Relaxed structures: Fe7Ni2

In Fe7Ni2, one Ni atom in 8 was replaced by Al, Cu or Ag. All runs used one cell of 36 atoms, in which the atoms and the lattice relaxed.

Al substituting for Ni in Fe7Ni2 (P-3m1), 1 in 8, spin-polarized, relaxed in PBEsol:
{"group": "P3m1", "cell": {"a": 7.971, "c": 7.288}, "sites": [["Al", "1c", "2/3", "1/3", 0.7736], ["Fe", "1a", 0, 0, 0.5582], ["Fe", "1a", 0, 0, 0.8907], ["Fe", "1b", "1/3", "2/3", 0.0009], ["Fe", "1b", "1/3", "2/3", 0.3358], ["Fe", "1b", "1/3", "2/3", 0.6654], ["Fe", "1c", "2/3", "1/3", 0.1132], ["Fe", "1c", "2/3", "1/3", 0.4354], ["Fe", "3d", 0.0041, 0.5021, 0.8917], ["Fe", "3d", 0.1666, 0.3331, 0.111], ["Fe", "3d", 0.167, 0.334, 0.4423], ["Fe", "3d", 0.3282, 0.1641, 0.6629], ["Fe", "3d", 0.3312, 0.1656, 0.3347], ["Fe", "3d", 0.335, 0.1675, 0.9986], ["Fe", "3d", 0.501, 0.002, 0.559], ["Ni", "1a", 0, 0, 0.2221], ["Ni", "3d", 0.1666, 0.3332, 0.7778], ["Ni", "3d", 0.5001, 0.0002, 0.2236]]}

Cu substituting for Ni in Fe7Ni2 (P-3m1), 1 in 8, spin-polarized, relaxed in PBEsol:
{"group": "P3m1", "cell": {"a": 7.969, "c": 7.286}, "sites": [["Cu", "1c", "2/3", "1/3", 0.7746], ["Fe", "1a", 0, 0, 0.5573], ["Fe", "1a", 0, 0, 0.8899], ["Fe", "1b", "1/3", "2/3", 0.0004], ["Fe", "1b", "1/3", "2/3", 0.3346], ["Fe", "1b", "1/3", "2/3", 0.6651], ["Fe", "1c", "2/3", "1/3", 0.1099], ["Fe", "1c", "2/3", "1/3", 0.44], ["Fe", "3d", 0.0008, 0.5004, 0.8903], ["Fe", "3d", 0.1668, 0.3335, 0.443], ["Fe", "3d", 0.1668, 0.3336, 0.1106], ["Fe", "3d", 0.3317, 0.1659, 0.6651], ["Fe", "3d", 0.3329, 0.1664, 0.3349], ["Fe", "3d", 0.3335, 0.1667, 0.9997], ["Fe", "3d", 0.5003, 0.0007, 0.5577], ["Ni", "1a", 0, 0, 0.2222], ["Ni", "3d", 0.1668, 0.3336, 0.7777], ["Ni", "3d", 0.5002, 0.0004, 0.2231]]}

Ag substituting for Ni in Fe7Ni2 (P-3m1), 1 in 8, spin-polarized, relaxed in PBEsol:
{"group": "P3m1", "cell": {"a": 8.007, "c": 7.327}, "sites": [["Ag", "1a", 0, 0, 0.2242], ["Fe", "1a", 0, 0, 0.567], ["Fe", "1a", 0, 0, 0.8809], ["Fe", "1b", "1/3", "2/3", 0.1112], ["Fe", "1b", "1/3", "2/3", 0.4468], ["Fe", "1c", "2/3", "1/3", 0.3336], ["Fe", "1c", "2/3", "1/3", 0.6632], ["Fe", "1c", "2/3", "1/3", 0.9959], ["Fe", "3d", 0.0009, 0.5005, 0.8891], ["Fe", "3d", 0.1671, 0.3343, 0.6666], ["Fe", "3d", 0.1673, 0.3346, 0.0003], ["Fe", "3d", 0.1721, 0.3441, 0.3389], ["Fe", "3d", 0.3343, 0.1671, 0.4425], ["Fe", "3d", 0.3433, 0.1716, 0.1057], ["Fe", "3d", 0.5006, 0.0012, 0.5575], ["Ni", "1b", "1/3", "2/3", 0.7796], ["Ni", "3d", 0.3349, 0.1675, 0.7758], ["Ni", "3d", 0.5001, 0.0002, 0.2226]]}
